Relaxed structures: MgPd2Zn

In MgPd2Zn, every Zn atom was replaced by Cu, Ga or Ag. Each began in the structure of MgPd2Zn, and the atoms and the lattice relaxed within its symmetry.

MgPd2Zn (P4/mmm), relaxed in LDA (VASP):
{"group": "P4/mmm", "cell": {"a": 2.908, "c": 6.7}, "sites": [["Mg", "1a", 0, 0, 0], ["Pd", "2h", 0.5, 0.5, 0.2647], ["Zn", "1b", 0, 0, 0.5]]}

MgPd2Zn (P4/mmm), relaxed in OFR2 (VASP):
{"group": "P4/mmm", "cell": {"a": 2.935, "c": 6.765}, "sites": [["Mg", "1a", 0, 0, 0], ["Pd", "2h", 0.5, 0.5, 0.2642], ["Zn", "1b", 0, 0, 0.5]]}

MgPd2Zn (P4/mmm), relaxed in HSE12s (our DFT code):
{"group": "P4/mmm", "cell": {"a": 2.988, "c": 6.692}, "sites": [["Mg", "1a", 0, 0, 0], ["Pd", "2h", 0.5, 0.5, 0.2609], ["Zn", "1b", 0, 0, 0.5]]}

MgPd2Zn (P4/mmm), relaxed in HSE06 (our DFT code):
{"group": "P4/mmm", "cell": {"a": 2.986, "c": 6.705}, "sites": [["Mg", "1a", 0, 0, 0], ["Pd", "2h", 0.5, 0.5, 0.2618], ["Zn", "1b", 0, 0, 0.5]]}

MgPd2Cu (P4/mmm), relaxed in PBEsol (our DFT code):
{"group": "P4/mmm", "cell": {"a": 3.067, "c": 5.994}, "sites": [["Cu", "1b", 0, 0, 0.5], ["Mg", "1a", 0, 0, 0], ["Pd", "2h", 0.5, 0.5, 0.2632]]}

MgPd2Cu (P4/mmm), relaxed in LDA (VASP):
{"group": "P4/mmm", "cell": {"a": 3.036, "c": 5.934}, "sites": [["Cu", "1b", 0, 0, 0.5], ["Mg", "1a", 0, 0, 0], ["Pd", "2h", 0.5, 0.5, 0.2629]]}

MgPd2Cu (P4/mmm), relaxed in OFR2 (VASP):
{"group": "P4/mmm", "cell": {"a": 3.065, "c": 5.995}, "sites": [["Cu", "1b", 0, 0, 0.5], ["Mg", "1a", 0, 0, 0], ["Pd", "2h", 0.5, 0.5, 0.2624]]}

MgPd2Cu (P4/mmm), relaxed in HSE12s (our DFT code):
{"group": "P4/mmm", "cell": {"a": 3.106, "c": 6.009}, "sites": [["Cu", "1b", 0, 0, 0.5], ["Mg", "1a", 0, 0, 0], ["Pd", "2h", 0.5, 0.5, 0.2569]]}

MgPd2Cu (P4/mmm), relaxed in HSE06 (our DFT code):
{"group": "P4/mmm", "cell": {"a": 3.106, "c": 6.007}, "sites": [["Cu", "1b", 0, 0, 0.5], ["Mg", "1a", 0, 0, 0], ["Pd", "2h", 0.5, 0.5, 0.2584]]}

MgPd2Ga (P4/mmm), relaxed in PBEsol (our DFT code):
{"group": "P4/mmm", "cell": {"a": 3.073, "c": 6.322}, "sites": [["Ga", "1b", 0, 0, 0.5], ["Mg", "1a", 0, 0, 0], ["Pd", "2h", 0.5, 0.5, 0.2698]]}

MgPd2Ga (P4/mmm), relaxed in LDA (VASP):
{"group": "P4/mmm", "cell": {"a": 3.046, "c": 6.253}, "sites": [["Ga", "1b", 0, 0, 0.5], ["Mg", "1a", 0, 0, 0], ["Pd", "2h", 0.5, 0.5, 0.2689]]}

MgPd2Ga (P4/mmm), relaxed in HSE12s (our DFT code):
{"group": "P4/mmm", "cell": {"a": 3.066, "c": 6.465}, "sites": [["Ga", "1b", 0, 0, 0.5], ["Mg", "1a", 0, 0, 0], ["Pd", "2h", 0.5, 0.5, 0.27]]}

MgPd2Ag (P4/mmm), relaxed in PBEsol (our DFT code):
{"group": "P4/mmm", "cell": {"a": 3.144, "c": 6.263}, "sites": [["Ag", "1b", 0, 0, 0.5], ["Mg", "1a", 0, 0, 0], ["Pd", "2h", 0.5, 0.5, 0.2396]]}

MgPd2Ag (P4/mmm), relaxed in LDA (VASP):
{"group": "P4/mmm", "cell": {"a": 3.11, "c": 6.199}, "sites": [["Ag", "1b", 0, 0, 0.5], ["Mg", "1a", 0, 0, 0], ["Pd", "2h", 0.5, 0.5, 0.2398]]}

MgPd2Ag (P4/mmm), relaxed in HSE12s (our DFT code):
{"group": "P4/mmm", "cell": {"a": 3.127, "c": 6.538}, "sites": [["Ag", "1b", 0, 0, 0.5], ["Mg", "1a", 0, 0, 0], ["Pd", "2h", 0.5, 0.5, 0.2312]]}

MgPd2Ag (P4/mmm), relaxed in HSE06 (our DFT code):
{"group": "P4/mmm", "cell": {"a": 3.165, "c": 6.38}, "sites": [["Ag", "1b", 0, 0, 0.5], ["Mg", "1a", 0, 0, 0], ["Pd", "2h", 0.5, 0.5, 0.234]]}

MgPd2Ag (P4/mmm), held on the lattice of MgPd2Zn, relaxed in r2SCAN (our DFT code):
{"group": "P4/mmm", "cell": {"a": 2.962, "c": 6.744}, "sites": [["Ag", "1b", 0, 0, 0.5], ["Mg", "1a", 0, 0, 0], ["Pd", "2h", 0.5, 0.5, 0.2334]]}

MgPd2Ag (P4/mmm), held on the lattice of MgPd2Zn, relaxed in PBEsol (our DFT code):
{"group": "P4/mmm", "cell": {"a": 2.938, "c": 6.759}, "sites": [["Ag", "1b", 0, 0, 0.5], ["Mg", "1a", 0, 0, 0], ["Pd", "2h", 0.5, 0.5, 0.2358]]}

MgPd2Ag (P4/mmm), held on the lattice of MgPd2Zn, relaxed in LDA (VASP):
{"group": "P4/mmm", "cell": {"a": 2.908, "c": 6.7}, "sites": [["Ag", "1b", 0, 0, 0.5], ["Mg", "1a", 0, 0, 0], ["Pd", "2h", 0.5, 0.5, 0.2359]]}

MgPd2Ag (P4/mmm), held on the lattice of MgPd2Zn, relaxed in HSE12s (our DFT code):
{"group": "P4/mmm", "cell": {"a": 2.989, "c": 6.689}, "sites": [["Ag", "1b", 0, 0, 0.5], ["Mg", "1a", 0, 0, 0], ["Pd", "2h", 0.5, 0.5, 0.23]]}

MgPd2Ag (P4/mmm), held on the lattice of MgPd2Zn, relaxed in HSE06 (our DFT code):
{"group": "P4/mmm", "cell": {"a": 2.987, "c": 6.702}, "sites": [["Ag", "1b", 0, 0, 0.5], ["Mg", "1a", 0, 0, 0], ["Pd", "2h", 0.5, 0.5, 0.2312]]}
